Relaxed structures: RbLiZnF6

A uniaxial stress strained RbLiZnF6 along [0001]. Positive strain is tensile. The atoms and the rest of the lattice relaxed, so that the only stress is the imposed one.

RbLiZnF6 (P312), relaxed in BEEF-vdW (VASP):
{"group": "P312", "cell": {"a": 5.319, "c": 6.167}, "sites": [["F", "6l", 0.3968, 0.009, 0.6843], ["Li", "1d", "1/3", "2/3", 0.5], ["Rb", "1a", 0, 0, 0], ["Zn", "1f", "2/3", "1/3", 0.5]]}

RbLiZnF6 (P312), relaxed in LDA (SIESTA):
{"group": "P312", "cell": {"a": 4.962, "c": 5.807}, "sites": [["F", "6l", 0.3936, 0.0002, 0.6943], ["Li", "1d", "1/3", "2/3", 0.5], ["Rb", "1a", 0, 0, 0], ["Zn", "1f", "2/3", "1/3", 0.5]]}

RbLiZnF6 (P312), -1.5% uniaxial strain along [0001], relaxed in r2SCAN (our DFT code):
{"group": "P312", "cell": {"a": 5.15, "c": 6.002}, "sites": [["F", "6l", 0.392, 0.0147, 0.681], ["Li", "1d", "1/3", "2/3", 0.5], ["Rb", "1a", 0, 0, 0], ["Zn", "1f", "2/3", "1/3", 0.5]]}

RbLiZnF6 (P312), -1.5% uniaxial strain along [0001], relaxed in PBEsol (our DFT code):
{"group": "P312", "cell": {"a": 5.185, "c": 5.942}, "sites": [["F", "6l", 0.3938, 0.0142, 0.684], ["Li", "1d", "1/3", "2/3", 0.5], ["Rb", "1a", 0, 0, 0], ["Zn", "1f", "2/3", "1/3", 0.5]]}

RbLiZnF6 (P312), -1.5% uniaxial strain along [0001], relaxed in BEEF-vdW (VASP):
{"group": "P312", "cell": {"a": 5.344, "c": 6.076}, "sites": [["F", "6l", 0.3983, 0.0093, 0.6861], ["Li", "1d", "1/3", "2/3", 0.5], ["Rb", "1a", 0, 0, 0], ["Zn", "1f", "2/3", "1/3", 0.5]]}

RbLiZnF6 (P312), -1.5% uniaxial strain along [0001], relaxed in HSE06 (our DFT code):
{"group": "P312", "cell": {"a": 5.232, "c": 6.002}, "sites": [["F", "6l", 0.3994, 0.0152, 0.6825], ["Li", "1d", "1/3", "2/3", 0.5], ["Rb", "1a", 0, 0, 0], ["Zn", "1f", "2/3", "1/3", 0.5]]}

RbLiZnF6 (P312), -1.5% uniaxial strain along [0001], relaxed in LDA (SIESTA):
{"group": "P312", "cell": {"a": 4.988, "c": 5.722}, "sites": [["F", "6l", 0.3952, 0.0008, 0.6961], ["Li", "1d", "1/3", "2/3", 0.5], ["Rb", "1a", 0, 0, 0], ["Zn", "1f", "2/3", "1/3", 0.5]]}

RbLiZnF6 (P312), -0.75% uniaxial strain along [0001], relaxed in r2SCAN (our DFT code):
{"group": "P312", "cell": {"a": 5.139, "c": 6.048}, "sites": [["F", "6l", 0.3913, 0.0145, 0.68], ["Li", "1d", "1/3", "2/3", 0.5], ["Rb", "1a", 0, 0, 0], ["Zn", "1f", "2/3", "1/3", 0.5]]}

RbLiZnF6 (P312), -0.75% uniaxial strain along [0001], relaxed in PBEsol (our DFT code):
{"group": "P312", "cell": {"a": 5.174, "c": 5.987}, "sites": [["F", "6l", 0.3932, 0.0139, 0.6831], ["Li", "1d", "1/3", "2/3", 0.5], ["Rb", "1a", 0, 0, 0], ["Zn", "1f", "2/3", "1/3", 0.5]]}

RbLiZnF6 (P312), -0.75% uniaxial strain along [0001], relaxed in BEEF-vdW (VASP):
{"group": "P312", "cell": {"a": 5.332, "c": 6.122}, "sites": [["F", "6l", 0.3975, 0.0092, 0.6851], ["Li", "1d", "1/3", "2/3", 0.5], ["Rb", "1a", 0, 0, 0], ["Zn", "1f", "2/3", "1/3", 0.5]]}

RbLiZnF6 (P312), -0.75% uniaxial strain along [0001], relaxed in HSE06 (our DFT code):
{"group": "P312", "cell": {"a": 5.222, "c": 6.048}, "sites": [["F", "6l", 0.3988, 0.015, 0.6815], ["Li", "1d", "1/3", "2/3", 0.5], ["Rb", "1a", 0, 0, 0], ["Zn", "1f", "2/3", "1/3", 0.5]]}

RbLiZnF6 (P312), -0.75% uniaxial strain along [0001], relaxed in LDA (SIESTA):
{"group": "P312", "cell": {"a": 4.975, "c": 5.765}, "sites": [["F", "6l", 0.3942, 0.0005, 0.6951], ["Li", "1d", "1/3", "2/3", 0.5], ["Rb", "1a", 0, 0, 0], ["Zn", "1f", "2/3", "1/3", 0.5]]}

RbLiZnF6 (P312), +0.75% uniaxial strain along [0001], relaxed in r2SCAN (our DFT code):
{"group": "P312", "cell": {"a": 5.116, "c": 6.139}, "sites": [["F", "6l", 0.3897, 0.0141, 0.678], ["Li", "1d", "1/3", "2/3", 0.5], ["Rb", "1a", 0, 0, 0], ["Zn", "1f", "2/3", "1/3", 0.5]]}

RbLiZnF6 (P312), +0.75% uniaxial strain along [0001], relaxed in PBEsol (our DFT code):
{"group": "P312", "cell": {"a": 5.151, "c": 6.078}, "sites": [["F", "6l", 0.392, 0.0135, 0.6813], ["Li", "1d", "1/3", "2/3", 0.5], ["Rb", "1a", 0, 0, 0], ["Zn", "1f", "2/3", "1/3", 0.5]]}

RbLiZnF6 (P312), +0.75% uniaxial strain along [0001], relaxed in BEEF-vdW (VASP):
{"group": "P312", "cell": {"a": 5.307, "c": 6.214}, "sites": [["F", "6l", 0.3961, 0.0088, 0.6832], ["Li", "1d", "1/3", "2/3", 0.5], ["Rb", "1a", 0, 0, 0], ["Zn", "1f", "2/3", "1/3", 0.5]]}

RbLiZnF6 (P312), +0.75% uniaxial strain along [0001], relaxed in HSE06 (our DFT code):
{"group": "P312", "cell": {"a": 5.202, "c": 6.139}, "sites": [["F", "6l", 0.3976, 0.0147, 0.6795], ["Li", "1d", "1/3", "2/3", 0.5], ["Rb", "1a", 0, 0, 0], ["Zn", "1f", "2/3", "1/3", 0.5]]}

RbLiZnF6 (P312), +0.75% uniaxial strain along [0001], relaxed in LDA (SIESTA):
{"group": "P312", "cell": {"a": 4.948, "c": 5.853}, "sites": [["F", "6l", 0.0001, 0.3929, 0.6934], ["Li", "1d", "1/3", "2/3", 0.5], ["Rb", "1a", 0, 0, 0], ["Zn", "1f", "2/3", "1/3", 0.5]]}

RbLiZnF6 (P312), +1.5% uniaxial strain along [0001], relaxed in r2SCAN (our DFT code):
{"group": "P312", "cell": {"a": 5.106, "c": 6.185}, "sites": [["F", "6l", 0.389, 0.0139, 0.677], ["Li", "1d", "1/3", "2/3", 0.5], ["Rb", "1a", 0, 0, 0], ["Zn", "1f", "2/3", "1/3", 0.5]]}

RbLiZnF6 (P312), +1.5% uniaxial strain along [0001], relaxed in PBEsol (our DFT code):
{"group": "P312", "cell": {"a": 5.14, "c": 6.123}, "sites": [["F", "6l", 0.3915, 0.0133, 0.6803], ["Li", "1d", "1/3", "2/3", 0.5], ["Rb", "1a", 0, 0, 0], ["Zn", "1f", "2/3", "1/3", 0.5]]}

RbLiZnF6 (P312), +1.5% uniaxial strain along [0001], relaxed in BEEF-vdW (VASP):
{"group": "P312", "cell": {"a": 5.296, "c": 6.261}, "sites": [["F", "6l", 0.3954, 0.0087, 0.6823], ["Li", "1d", "1/3", "2/3", 0.5], ["Rb", "1a", 0, 0, 0], ["Zn", "1f", "2/3", "1/3", 0.5]]}

RbLiZnF6 (P312), +1.5% uniaxial strain along [0001], relaxed in HSE06 (our DFT code):
{"group": "P312", "cell": {"a": 5.193, "c": 6.185}, "sites": [["F", "6l", 0.397, 0.0146, 0.6785], ["Li", "1d", "1/3", "2/3", 0.5], ["Rb", "1a", 0, 0, 0], ["Zn", "1f", "2/3", "1/3", 0.5]]}

RbLiZnF6 (P312), +1.5% uniaxial strain along [0001], relaxed in LDA (SIESTA):
{"group": "P312", "cell": {"a": 4.933, "c": 5.896}, "sites": [["F", "6l", 0.0003, 0.392, 0.6924], ["Li", "1d", "1/3", "2/3", 0.5], ["Rb", "1a", 0, 0, 0], ["Zn", "1f", "2/3", "1/3", 0.5]]}

RbLiZnF6 (P312), +1.5% uniaxial strain along [0001], other dimensions held, relaxed in r2SCAN (our DFT code):
{"group": "P312", "cell": {"a": 5.128, "c": 6.185}, "sites": [["F", "6l", 0.3897, 0.0147, 0.6767], ["Li", "1d", "1/3", "2/3", 0.5], ["Rb", "1a", 0, 0, 0], ["Zn", "1f", "2/3", "1/3", 0.5]]}

RbLiZnF6 (P312), +1.5% uniaxial strain along [0001], other dimensions held, relaxed in PBEsol (our DFT code):
{"group": "P312", "cell": {"a": 5.162, "c": 6.123}, "sites": [["F", "6l", 0.3921, 0.0141, 0.68], ["Li", "1d", "1/3", "2/3", 0.5], ["Rb", "1a", 0, 0, 0], ["Zn", "1f", "2/3", "1/3", 0.5]]}

RbLiZnF6 (P312), +1.5% uniaxial strain along [0001], other dimensions held, relaxed in BEEF-vdW (VASP):
{"group": "P312", "cell": {"a": 5.319, "c": 6.261}, "sites": [["F", "6l", 0.396, 0.0093, 0.6819], ["Li", "1d", "1/3", "2/3", 0.5], ["Rb", "1a", 0, 0, 0], ["Zn", "1f", "2/3", "1/3", 0.5]]}

RbLiZnF6 (P312), +1.5% uniaxial strain along [0001], other dimensions held, relaxed in HSE06 (our DFT code):
{"group": "P312", "cell": {"a": 5.211, "c": 6.185}, "sites": [["F", "6l", 0.3976, 0.0153, 0.6782], ["Li", "1d", "1/3", "2/3", 0.5], ["Rb", "1a", 0, 0, 0], ["Zn", "1f", "2/3", "1/3", 0.5]]}

RbLiZnF6 (P312), +1.5% uniaxial strain along [0001], other dimensions held, relaxed in LDA (SIESTA):
{"group": "P312", "cell": {"a": 4.96, "c": 5.896}, "sites": [["F", "6l", 0.3921, 0.0006, 0.6918], ["Li", "1d", "1/3", "2/3", 0.5], ["Rb", "1a", 0, 0, 0], ["Zn", "1f", "2/3", "1/3", 0.5]]}
